Relaxed structures: TiMoS2Se2

In TiMoS2Se2, one Se atom in 12 (site 1 of 4) was replaced by Cl, I or Bi. All runs used one cell of 36 atoms, in which the atoms and the lattice relaxed.

TiMoS2Se2 (P3m1), relaxed in PBE+D3(BJ) (VASP):
{"group": "P3m1", "cell": {"a": 3.284, "c": 24.491}, "sites": [["Mo", "1a", 0, 0, 0.1178], ["Mo", "1c", "2/3", "1/3", 0.379], ["S", "1a", 0, 0, 0.4404], ["S", "1a", 0, 0, 0.9393], ["S", "1c", "2/3", "1/3", 0.0564], ["S", "1c", "2/3", "1/3", 0.6895], ["Se", "1a", 0, 0, 0.3101], ["Se", "1a", 0, 0, 0.8101], ["Se", "1c", "2/3", "1/3", 0.1867], ["Se", "1c", "2/3", "1/3", 0.5604], ["Ti", "1a", 0, 0, 0.6304], ["Ti", "1c", "2/3", "1/3", 0.88]]}

Cl substituting for Se (site 1 of 4) in TiMoS2Se2 (P3m1), 1 in 12, relaxed in PBE+D3(BJ) (VASP):
{"group": "P31m", "cell": {"a": 5.687, "c": 24.408}, "sites": [["Cl", "1a", 0, 0, 0.6866], ["Mo", "1a", 0, 0, 0.8813], ["Mo", "2b", "1/3", "2/3", 0.8811], ["Mo", "3c", 0, 0.6635, 0.6213], ["S", "1a", 0, 0, 0.0605], ["S", "1a", 0, 0, 0.56], ["S", "2b", "1/3", "2/3", 0.0605], ["S", "2b", "1/3", "2/3", 0.5592], ["S", "3c", 0, 0.6665, 0.9431], ["S", "3c", 0, 0.6667, 0.3114], ["Se", "1a", 0, 0, 0.1902], ["Se", "2b", "1/3", "2/3", 0.1902], ["Se", "2b", "1/3", "2/3", 0.6906], ["Se", "3c", 0, 0.6666, 0.4408], ["Se", "3c", 0, 0.6671, 0.8123], ["Ti", "1a", 0, 0, 0.3705], ["Ti", "2b", "1/3", "2/3", 0.3705], ["Ti", "3c", 0, 0.6667, 0.1202]]}

I substituting for Se (site 1 of 4) in TiMoS2Se2 (P3m1), 1 in 12, relaxed in PBE+D3(BJ) (VASP):
{"group": "P31m", "cell": {"a": 5.701, "c": 24.657}, "sites": [["I", "1a", 0, 0, 0.6968], ["Mo", "1a", 0, 0, 0.8841], ["Mo", "2b", "1/3", "2/3", 0.8845], ["Mo", "3c", 0, 0.656, 0.6175], ["S", "1a", 0, 0, 0.0618], ["S", "1a", 0, 0, 0.5589], ["S", "2b", "1/3", "2/3", 0.0618], ["S", "2b", "1/3", "2/3", 0.5553], ["S", "3c", 0, 0.6664, 0.3102], ["S", "3c", 0, 0.6669, 0.9455], ["Se", "1a", 0, 0, 0.19], ["Se", "2b", "1/3", "2/3", 0.19], ["Se", "2b", "1/3", "2/3", 0.6871], ["Se", "3c", 0, 0.665, 0.8162], ["Se", "3c", 0, 0.6672, 0.4382], ["Ti", "1a", 0, 0, 0.3684], ["Ti", "2b", "1/3", "2/3", 0.3687], ["Ti", "3c", 0, "2/3", 0.1208]]}

Bi substituting for Se (site 1 of 4) in TiMoS2Se2 (P3m1), 1 in 12, relaxed in PBE+D3(BJ) (VASP):
{"group": "P31m", "cell": {"a": 5.703, "c": 24.674}, "sites": [["Bi", "1a", 0, 0, 0.7009], ["Mo", "1a", 0, 0, 0.8851], ["Mo", "2b", "1/3", "2/3", 0.8858], ["Mo", "3c", 0, 0.338, 0.614], ["S", "1a", 0, 0, 0.0628], ["S", "1a", 0, 0, 0.557], ["S", "2b", "1/3", "2/3", 0.0628], ["S", "2b", "1/3", "2/3", 0.554], ["S", "3c", 0, 0.3326, 0.9465], ["S", "3c", 0, 0.334, 0.3102], ["Se", "1a", 0, 0, 0.1909], ["Se", "2b", "1/3", "2/3", 0.1909], ["Se", "2b", "1/3", "2/3", 0.6837], ["Se", "3c", 0, 0.3324, 0.4381], ["Se", "3c", 0, 0.3353, 0.8173], ["Ti", "1a", 0, 0, 0.3681], ["Ti", "2b", "1/3", "2/3", 0.3691], ["Ti", "3c", 0, 0.3333, 0.1215]]}
